Relaxed structures: LaMn2Ge2

In LaMn2Ge2, every Mn atom was replaced by Fe, Ru or Pd. Each began in the structure of LaMn2Ge2, and the atoms and the lattice relaxed within its symmetry.

LaFe2Ge2 (I4/mmm), relaxed in PBE (VASP):
{"group": "I4/mmm", "cell": {"a": 4.141, "c": 10.144}, "sites": [["Fe", "4d", 0, 0.5, 0.25], ["Ge", "4e", 0, 0, 0.3593], ["La", "2a", 0, 0, 0]]}

LaRu2Ge2 (I4/mmm), held on the lattice of LaMn2Ge2, relaxed in PBE (VASP):
{"group": "I4/mmm", "cell": {"a": 4.054, "c": 11.138}, "sites": [["Ge", "4e", 0, 0, 0.3717], ["La", "2a", 0, 0, 0], ["Ru", "4d", 0, 0.5, 0.25]]}
